Relaxed structures: HfTi4C2N3

In HfTi4C2N3, one Ti atom in 16 (site 3 of 4) was replaced by Zr, Nb or Sn. All runs used one cell of 40 atoms, in which the atoms and the lattice relaxed.

HfTi4C2N3 (R3m), relaxed in r2SCAN:
{"group": "R3m", "cell": {"a": 3.069, "c": 37.515}, "sites": [["C", "3a", 0, 0, 0.5001], ["C", "3a", 0, 0, 0.7027], ["Hf", "3a", 0, 0, 0.0002], ["N", "3a", 0, 0, 0.1015], ["N", "3a", 0, 0, 0.2965], ["N", "3a", 0, 0, 0.8995], ["Ti", "3a", 0, 0, 0.1993], ["Ti", "3a", 0, 0, 0.4017], ["Ti", "3a", 0, 0, 0.5972], ["Ti", "3a", 0, 0, 0.8013]]}

HfTi4C2N3 (R3m), relaxed in PBEsol:
{"group": "R3m", "cell": {"a": 3.048, "c": 37.253}, "sites": [["C", "3a", 0, 0, 0.5001], ["C", "3a", 0, 0, 0.703], ["Hf", "3a", 0, 0, 0.0001], ["N", "3a", 0, 0, 0.1016], ["N", "3a", 0, 0, 0.2963], ["N", "3a", 0, 0, 0.8993], ["Ti", "3a", 0, 0, 0.1994], ["Ti", "3a", 0, 0, 0.4019], ["Ti", "3a", 0, 0, 0.5972], ["Ti", "3a", 0, 0, 0.8012]]}

HfTi4C2N3 (R3m), relaxed in HSE06:
{"group": "R3m", "cell": {"a": 3.054, "c": 37.336}, "sites": [["C", "3a", 0, 0, 0.5001], ["C", "3a", 0, 0, 0.7031], ["Hf", "3a", 0, 0, 0.0001], ["N", "3a", 0, 0, 0.1016], ["N", "3a", 0, 0, 0.2961], ["N", "3a", 0, 0, 0.8994], ["Ti", "3a", 0, 0, 0.1993], ["Ti", "3a", 0, 0, 0.4017], ["Ti", "3a", 0, 0, 0.5971], ["Ti", "3a", 0, 0, 0.8015]]}

Zr substituting for Ti (site 3 of 4) in HfTi4C2N3 (R3m), 1 in 16, relaxed in r2SCAN:
{"group": "R3m", "cell": {"a": 6.17, "c": 37.679}, "sites": [["C", "3a", 0, 0, 0.5005], ["C", "3a", 0, 0, 0.7023], ["C", "9b", 0.0011, 0.5006, 0.7021], ["C", "9b", 0.171, 0.342, 0.8346], ["Hf", "3a", 0, 0, 0.9997], ["Hf", "9b", 0, 0.5, 0], ["N", "3a", 0, 0, 0.1012], ["N", "3a", 0, 0, 0.2966], ["N", "3a", 0, 0, 0.8999], ["N", "9b", 0, 0.5, 0.2965], ["N", "9b", 0.0094, 0.5047, 0.1005], ["N", "9b", 0.1672, 0.3343, 0.2334], ["Ti", "3a", 0, 0, 0.2003], ["Ti", "3a", 0, 0, 0.4015], ["Ti", "3a", 0, 0, 0.5974], ["Ti", "9b", 0.0002, 0.5001, 0.5973], ["Ti", "9b", 0.001, 0.5005, 0.8018], ["Ti", "9b", 0.002, 0.501, 0.2], ["Ti", "9b", 0.1685, 0.337, 0.7339], ["Zr", "3a", 0, 0, 0.8003]]}

Zr substituting for Ti (site 3 of 4) in HfTi4C2N3 (R3m), 1 in 16, relaxed in PBEsol:
{"group": "R3m", "cell": {"a": 6.128, "c": 37.416}, "sites": [["C", "3a", 0, 0, 0.5005], ["C", "3a", 0, 0, 0.7025], ["C", "9b", 0.001, 0.5005, 0.7023], ["C", "9b", 0.1711, 0.3421, 0.8346], ["Hf", "3a", 0, 0, 0.9996], ["Hf", "9b", 0, 0.5, 0.9998], ["N", "3a", 0, 0, 0.1013], ["N", "3a", 0, 0, 0.2964], ["N", "3a", 0, 0, 0.8997], ["N", "9b", 0, 0.5, 0.2964], ["N", "9b", 0.0097, 0.5049, 0.1005], ["N", "9b", 0.1672, 0.3344, 0.2332], ["Ti", "3a", 0, 0, 0.2005], ["Ti", "3a", 0, 0, 0.4015], ["Ti", "3a", 0, 0, 0.5974], ["Ti", "9b", 0.0002, 0.5001, 0.5973], ["Ti", "9b", 0.0009, 0.5004, 0.8016], ["Ti", "9b", 0.0018, 0.5009, 0.2001], ["Ti", "9b", 0.1683, 0.3367, 0.7342], ["Zr", "3a", 0, 0, 0.8003]]}

Zr substituting for Ti (site 3 of 4) in HfTi4C2N3 (R3m), 1 in 16, relaxed in HSE06:
{"group": "R3m", "cell": {"a": 6.141, "c": 37.493}, "sites": [["C", "3a", 0, 0, 0.5004], ["C", "3a", 0, 0, 0.7027], ["C", "9b", 0.0012, 0.5006, 0.7025], ["C", "9b", 0.1712, 0.3424, 0.8346], ["Hf", "3a", 0, 0, 0.9997], ["Hf", "9b", 0, 0.5, 0.9999], ["N", "3a", 0, 0, 0.1014], ["N", "3a", 0, 0, 0.2961], ["N", "3a", 0, 0, 0.8998], ["N", "9b", 0, 0.5, 0.2961], ["N", "9b", 0.0099, 0.5049, 0.1006], ["N", "9b", 0.1672, 0.3344, 0.2333], ["Ti", "3a", 0, 0, 0.2003], ["Ti", "3a", 0, 0, 0.4015], ["Ti", "3a", 0, 0, 0.5972], ["Ti", "9b", 0.0002, 0.5001, 0.5972], ["Ti", "9b", 0.001, 0.5005, 0.802], ["Ti", "9b", 0.0018, 0.5009, 0.2], ["Ti", "9b", 0.1684, 0.3369, 0.7339], ["Zr", "3a", 0, 0, 0.8004]]}

Nb substituting for Ti (site 3 of 4) in HfTi4C2N3 (R3m), 1 in 16, relaxed in r2SCAN:
{"group": "R3m", "cell": {"a": 6.153, "c": 37.582}, "sites": [["C", "3a", 0, 0, 0.5002], ["C", "3a", 0, 0, 0.7026], ["C", "9b", 0.0004, 0.5002, 0.7025], ["C", "9b", 0.1683, 0.3365, 0.834], ["Hf", "3a", 0, 0, 0], ["Hf", "9b", 0.1667, 0.3334, 0.3334], ["N", "3a", 0, 0, 0.1014], ["N", "3a", 0, 0, 0.2965], ["N", "3a", 0, 0, 0.8997], ["N", "9b", 0.0045, 0.5022, 0.1011], ["N", "9b", 0.1667, 0.3335, 0.6298], ["N", "9b", 0.167, 0.334, 0.2331], ["Nb", "3a", 0, 0, 0.8021], ["Ti", "3a", 0, 0, 0.1989], ["Ti", "3a", 0, 0, 0.4015], ["Ti", "3a", 0, 0, 0.5975], ["Ti", "9b", 0.0015, 0.5007, 0.1998], ["Ti", "9b", 0.1667, 0.3333, 0.9306], ["Ti", "9b", 0.1672, 0.3345, 0.1345], ["Ti", "9b", 0.1674, 0.3348, 0.7345]]}

Nb substituting for Ti (site 3 of 4) in HfTi4C2N3 (R3m), 1 in 16, relaxed in PBEsol:
{"group": "R3m", "cell": {"a": 6.111, "c": 37.318}, "sites": [["C", "3a", 0, 0, 0.2972], ["C", "3a", 0, 0, 0.4998], ["C", "9b", 0.0034, 0.5017, 0.4994], ["C", "9b", 0.1669, 0.3337, 0.6306], ["Hf", "3a", 0, 0, 0.0001], ["Hf", "9b", 0, 0.5, 0.0001], ["N", "3a", 0, 0, 0.1005], ["N", "3a", 0, 0, 0.7037], ["N", "3a", 0, 0, 0.8985], ["N", "9b", 0.0001, 0.5001, 0.7037], ["N", "9b", 0.0006, 0.5003, 0.1004], ["N", "9b", 0.1689, 0.3379, 0.2322], ["Nb", "3a", 0, 0, 0.1982], ["Ti", "3a", 0, 0, 0.4025], ["Ti", "3a", 0, 0, 0.5983], ["Ti", "3a", 0, 0, 0.8007], ["Ti", "9b", 0.0009, 0.5004, 0.1989], ["Ti", "9b", 0.0013, 0.5007, 0.5986], ["Ti", "9b", 0.1667, 0.3334, 0.7361], ["Ti", "9b", 0.1674, 0.3347, 0.1335]]}

Nb substituting for Ti (site 3 of 4) in HfTi4C2N3 (R3m), 1 in 16, relaxed in HSE06:
{"group": "R3m", "cell": {"a": 6.123, "c": 37.387}, "sites": [["C", "3a", 0, 0, 0.797], ["C", "3a", 0, 0, 0.9999], ["C", "9b", 0.0038, 0.5019, 0.9994], ["C", "9b", 0.1669, 0.3337, 0.1305], ["Hf", "3a", 0, 0, 0.5], ["Hf", "9b", 0, 0.5, 0.5], ["N", "3a", 0, 0, 0.204], ["N", "3a", 0, 0, 0.3985], ["N", "3a", 0, 0, 0.6004], ["N", "9b", 0.0003, 0.5001, 0.204], ["N", "9b", 0.0008, 0.5004, 0.6002], ["N", "9b", 0.1691, 0.3381, 0.7321], ["Nb", "3a", 0, 0, 0.6978], ["Ti", "3a", 0, 0, 0.0985], ["Ti", "3a", 0, 0, 0.3012], ["Ti", "3a", 0, 0, 0.9026], ["Ti", "9b", 0.0012, 0.5006, 0.6986], ["Ti", "9b", 0.0012, 0.5006, 0.0988], ["Ti", "9b", 0.1668, 0.3337, 0.2362], ["Ti", "9b", 0.1671, 0.3342, 0.6336]]}

Sn substituting for Ti (site 3 of 4) in HfTi4C2N3 (R3m), 1 in 16, relaxed in r2SCAN:
{"group": "R3m", "cell": {"a": 6.168, "c": 37.715}, "sites": [["C", "3a", 0, 0, 0.0004], ["C", "3a", 0, 0, 0.2021], ["C", "9b", 0.0001, 0.5001, 0.2021], ["C", "9b", 0.1713, 0.3425, 0.3343], ["Hf", "3a", 0, 0, 0.4996], ["Hf", "9b", 0.1667, 0.3334, 0.8332], ["N", "3a", 0, 0, 0.3999], ["N", "3a", 0, 0, 0.6013], ["N", "3a", 0, 0, 0.7965], ["N", "9b", 0.0001, 0.5, 0.7965], ["N", "9b", 0.0032, 0.5016, 0.6006], ["N", "9b", 0.1667, 0.3335, 0.7332], ["Sn", "3a", 0, 0, 0.302], ["Ti", "3a", 0, 0, 0.0973], ["Ti", "3a", 0, 0, 0.7011], ["Ti", "3a", 0, 0, 0.9005], ["Ti", "9b", 0, 0.5, 0.0973], ["Ti", "9b", 0.0028, 0.5014, 0.3018], ["Ti", "9b", 0.0051, 0.5026, 0.7004], ["Ti", "9b", 0.1684, 0.3368, 0.2338]]}

Sn substituting for Ti (site 3 of 4) in HfTi4C2N3 (R3m), 1 in 16, relaxed in PBEsol:
{"group": "R3m", "cell": {"a": 6.128, "c": 37.465}, "sites": [["C", "3a", 0, 0, 0.2977], ["C", "3a", 0, 0, 0.4996], ["C", "9b", 0.0102, 0.5051, 0.4989], ["C", "9b", 0.1668, 0.3336, 0.6311], ["Hf", "3a", 0, 0, 0.0005], ["Hf", "9b", 0.0001, 0.5001, 0.0003], ["N", "3a", 0, 0, 0.1004], ["N", "3a", 0, 0, 0.7036], ["N", "3a", 0, 0, 0.8986], ["N", "9b", 0, 0.5, 0.7037], ["N", "9b", 0.0003, 0.5001, 0.1002], ["N", "9b", 0.169, 0.338, 0.2329], ["Sn", "3a", 0, 0, 0.1977], ["Ti", "3a", 0, 0, 0.4027], ["Ti", "3a", 0, 0, 0.5994], ["Ti", "3a", 0, 0, 0.7988], ["Ti", "9b", 0.0034, 0.5017, 0.5994], ["Ti", "9b", 0.1668, 0.3335, 0.7361], ["Ti", "9b", 0.168, 0.3359, 0.5317], ["Ti", "9b", 0.1692, 0.3383, 0.1328]]}

Sn substituting for Ti (site 3 of 4) in HfTi4C2N3 (R3m), 1 in 16, relaxed in HSE06:
{"group": "R3m", "cell": {"a": 6.138, "c": 37.537}, "sites": [["C", "3a", 0, 0, 0.2975], ["C", "3a", 0, 0, 0.4996], ["C", "9b", 0.0096, 0.5048, 0.499], ["C", "9b", 0.1668, 0.3335, 0.6308], ["Hf", "3a", 0, 0, 0.0005], ["Hf", "9b", 0, 0.5, 0.0002], ["N", "3a", 0, 0, 0.1002], ["N", "3a", 0, 0, 0.7039], ["N", "3a", 0, 0, 0.8985], ["N", "9b", 0.0001, 0.5001, 0.1002], ["N", "9b", 0.1667, 0.3334, 0.0373], ["N", "9b", 0.1685, 0.3369, 0.2327], ["Sn", "3a", 0, 0, 0.1979], ["Ti", "3a", 0, 0, 0.4028], ["Ti", "3a", 0, 0, 0.5996], ["Ti", "3a", 0, 0, 0.7987], ["Ti", "9b", 0.0002, 0.5001, 0.4029], ["Ti", "9b", 0.0033, 0.5016, 0.5995], ["Ti", "9b", 0.168, 0.3361, 0.5313], ["Ti", "9b", 0.1693, 0.3385, 0.133]]}
